Zn2SnSiO6 (R3)

Zn2SnSiO6 was modelled from Zn2GeSiO6 (R3; itself made from ZnGeO3 by substitution) by replacing Ge by Sn.

PBEsol: plane-wave DFT (VASP), gave the structure
PBE0@PBE: hybrid DFT (GPAW), at the PBEsol geometry
SevenNet-l3i5: machine-learned potential, relaxed for itself

Computing times, on virtual CPUs of a shared server
Method | k-points | One run
PBEsol (VASP) | 6×6×6 | not given
PBE0@PBE (GPAW) | 4×4×4 | 6.2 min on 4 CPUs
SevenNet-l3i5 | n/a | 1 s on 1 CPU
One run is the wall time to compute the 10-atom cell from scratch, at fixed geometry with those k-points, plus any analysis of its bands, orbitals and charges, which differs between methods.

In PBEsol, the valence edge lies off the points of symmetry and was only roughly located, which at times puts the hole mass 10% or more off.

The crystal is trigonal (R3). Its primitive cell in extended XYZ format, in Å:
10
Lattice="-2.5389 -4.5617 -1.4658 2.5389 -4.5617 -1.4658 0 -4.5617 2.9316" pbc="T T T"
O 1.015 -5.774 -1.607
O 0.884 -5.774 1.683
O -1.899 -5.774 -0.076
O -0.696 -7.882 1.687
O 1.809 -7.882 -0.241
O -1.113 -7.882 -1.446
Si 0 -2.135 0
Zn 0 -5.058 0
Zn 0 -8.649 0
Sn 0 -11.613 0

Zn has 6 O at 1.98 to 2.37 Å; Si has 6 O at 1.79 to 1.85 Å; Sn has 6 O at 2.03 to 2.10 Å.

Band gap (eV): PBEsol gives 2.30, PBE0@PBE gives 4.93
Formation energy (eV/atom): PBEsol gives −1.913, SevenNet-l3i5 gives −1.782
Volume per atom (Å³): PBEsol gives 10.19, SevenNet-l3i5 gives 10.62
Bulk modulus (GPa): SevenNet-l3i5 gives 127
Harmonic-mean electron mass (m_e): PBEsol gives 0.253
Harmonic-mean hole mass (m_e): PBEsol gives 2.12

In PBEsol the gap is indirect; the valence edge is mainly O p; the conduction edge is mainly O s and Zn s. The force field rigid-ion Morse disagrees on the bulk modulus, giving 159 GPa.

At 0 K, SevenNet-l3i5 finds no imaginary vibration in a supercell of 80 atoms.